Relaxed structures: SnGeSi10

In SnGeSi10, every Sn atom was replaced by C or Pb. Each began in the structure of SnGeSi10, and the atoms and the lattice relaxed within its symmetry.

CGeSi10 (Cm), relaxed in PBE (VASP):
{"group": "Cm", "cell": {"a": 19.53, "b": 3.754, "c": 6.52, "beta": 109.5}, "sites": [["C", "2a", 0.082, 0, 0.7543], ["Ge", "2a", 0.4573, 0, 0.1188], ["Si", "2a", 0.0852, 0.5, 0.2482], ["Si", "2a", 0.1169, 0.5, 0.6502], ["Si", "2a", 0.1184, 0, 0.0785], ["Si", "2a", 0.2447, 0, 0.2371], ["Si", "2a", 0.2472, 0.5, 0.7583], ["Si", "2a", 0.288, 0, 0.6165], ["Si", "2a", 0.295, 0.5, 0.1369], ["Si", "2a", 0.4189, 0, 0.7369], ["Si", "2a", 0.4208, 0.5, 0.2691], ["Si", "2a", 0.4755, 0.5, 0.6452]]}
